Computed properties of NaAgHgSiSeTe3 (P1)

NaAgHgSiSeTe3 was built from Ag2HgSiSeTe3 (Cm) by replacing 50% of the Ag by Na in an ordered pattern.

PBEsol: plane-wave DFT (our DFT code), gave the structure
HSE06: hybrid DFT (our DFT code), relaxed for itself
PET-OMat-S: machine-learned potential, relaxed for itself

Computing times, on virtual CPUs of a shared AMD EPYC server
Method | k-points | One run
PBEsol (our DFT code) | 5×5×5 | 1.8 min on 1 CPU
r2SCAN (our DFT code) | 5×5×5 | 1.8 min on 1 CPU
M06-HF (VASP) | 3×3×3 | not given
HSE06 (our DFT code) | 3×3×3 | 70 s on 2 CPUs
PET-OMat-S | n/a | under 1 s on 1 CPU
One run is the wall time to compute the 8-atom cell from scratch, at fixed geometry with those k-points, plus any analysis of its bands, orbitals and charges, which differs between methods. Semilocal runs correct the energies, forces and stresses of HSE06 (our DFT code) for a coarse k-mesh, and a single run's time leaves them out.

Spin-orbit coupling is left out of the properties listed below, though the crystal holds Hg and Te. The HSE06 k-mesh is coarse, which can put its gap about 0.05 eV off.

Property | PBEsol | HSE06 | PET-OMat-S
Band gap (eV) | 0.34 | 1.01 | n/a
Formation energy (eV/atom) | −0.255 | −0.394 | −0.299
Volume per atom (Å³) | 29.24 | 31.45 | 32.78
Bulk modulus (GPa) | 21 | n/a | 16
Harmonic-mean electron mass (m_e) | 0.115 | 0.145 | n/a

In PBEsol the gap is indirect; the valence edge is mainly Te p. M06-HF typically makes a semiconductor's gap 4.5 eV too wide. The hybrid M06-HF in the program VASP disagrees on the band gap, giving 5.78 eV.

At 0 K, PBEsol finds no imaginary vibration at the zone centre, though r2SCAN in our DFT code finds a vibration that is very soft or unstable.

Triclinic, P1 (No. 1), with a = 5.940 Å, b = 6.110 Å, c = 7.358 Å, α = 69.7°, β = 70.2°, γ = 89.4°
Si (0.989, 0.451, 0.519)
Se (0.166, 0.177, 0.704)
Na (0.824, 0.846, 0.035)
Ag (0.248, 0.279, 0.999)
Te (0.665, 0.584, 0.781), (0.286, 0.809, 0.256), (0.838, 0.341, 0.278)
Hg (0.491, 0.925, 0.507)

Na has 1 Se at 2.74 and 3 Te at 3.00 to 3.20 Å; Si has 1 Se at 2.26 and 3 Te at 2.52 to 2.57 Å; Ag has 1 Se at 2.65 and 3 Te at 2.72 to 2.90 Å.